Rb2FeNiF6 (R3m)

The starting structure is that of Cs2MnNiF6 (R3m), with Mn replaced by Fe, and Cs replaced by Rb.

Method
VASP relaxed the atoms and the lattice in PBE+U, with PBE PAW potentials (F, Fe_pv, Ni_pv, Rb_sv), a 520 eV cutoff, Gaussian smearing of 0.05 eV, U = 5.3 eV on Fe d, U = 6.2 eV on Ni d and 5×5×5 k-points along the computed cell's own vectors. r2SCAN was run once at that geometry, with no U, from the same starting spins. The spins are collinear and spin–orbit coupling is left out, so no moment has an orbital part. An atom's moment is the part within a sphere round it, so the atoms' moments needn't add up to the cell's. In a test, such moments on V to Ni lay typically 0.2 to 0.4 μB from measured ordered moments. In a test, a search of spin orders like the one below ended with antiparallel spins for three in four known antiferromagnets, and with parallel ones for seven in eight ferromagnets.

Computing times, on virtual CPUs of a shared server
Method | k-points | Work | Runs | Total CPU time
PBE+U (VASP) | 5×5×5 | 1 cell of 20 atoms, relaxed | 7 | 12 h
r2SCAN (VASP) | 5×5×5 | 1 cell of 20 atoms, fixed geometry | 1 | 21 h
A total includes any relaxation, mostly from another method's geometry, and further runs for band edges, spin states, other properties or references, whose cells and meshes can differ.

The PBE+U formation energy is against the pure elements, each relaxed by the same method but with no U on Fe or Ni. It includes the fitted corrections of Wang et al. (2021) that the Materials Project uses: −0.462 eV for each F, −2.256 eV for each Fe and −2.541 eV for each Ni. In a test on known compounds, such values lay typically 0.05 eV per atom from measured enthalpies, and over 0.18 in one case of ten. It doesn't show whether the crystal is stable against other compounds.

Structure
The crystal is trigonal (R3m). Its 20-atom cell in JSON:
{"lattice_angstrom": [[-6.0799, 0.0, 0.0], [3.04, -5.2654, 0.0], [3.04, 1.7551, 9.8312]], "species": ["F", "F", "F", "F", "F", "F", "F", "F", "F", "F", "F", "F", "Fe", "Fe", "Ni", "Ni", "Rb", "Rb", "Rb", "Rb"], "fractional": [[0.7857, 0.3928, 0.6297], [0.2369, 0.3928, 0.6297], [0.2369, 0.844, 0.6297], [0.2052, 0.6026, 0.3666], [0.7639, 0.6026, 0.3666], [0.7639, 0.1613, 0.3666], [0.4185, 0.2092, 0.1182], [0.909, 0.2092, 0.1182], [0.909, 0.6997, 0.1182], [0.5923, 0.7962, 0.8826], [0.0864, 0.7962, 0.8826], [0.0864, 0.2903, 0.8826], [0.0023, 0.0011, 0.0034], [0.1849, 0.5925, 0.7774], [0.0002, 0.5001, 0.5004], [0.8173, 0.4087, 0.226], [0.7408, 0.8704, 0.6112], [0.2584, 0.1292, 0.3876], [0.4303, 0.7151, 0.1454], [0.5716, 0.2858, 0.8575]]}

Spin moments in μB, in the same order of atoms:
PBE+U: 0.04 0.04 0.04 0.05 0.05 0.05 0.00 0.00 0.00 0.00 0.00 0.00 −3.77 3.77 1.82 1.83 0.00 0.00 0.00 0.00
r2SCAN: 0.07 0.07 0.07 0.08 0.08 0.08 0.00 0.00 0.00 0.01 0.01 0.01 −3.66 3.67 1.74 1.73 0.00 0.00 0.00 0.00

Results
Property | Method and value
Net spin moment of the 20-atom cell | PBE+U gives 4.00 μB, r2SCAN gives 4.00 μB
Formation energy | PBE+U gives −2.714 eV/atom
Volume | PBE+U gives 15.74 Å³ per atom

In PBE+U the state given has antiparallel spins that don't cancel, and a gap at the computed k-points. Its spins started with sizes of 5 μB on Fe and 3 μB on Ni. The crystal was first relaxed from a start with parallel spins, and two other patterns of signs were then tried at that geometry. The lower lay 14 meV per atom of Fe or Ni below the first state, so it was relaxed in its turn and is the one given. The first had parallel spins, with a net moment of 12.00 μB for this cell. An order that wasn't tried may lie lower. The relaxation kept the symmetry of the atoms and their starting spins. Any distortions of under 0.02 Å were then averaged out.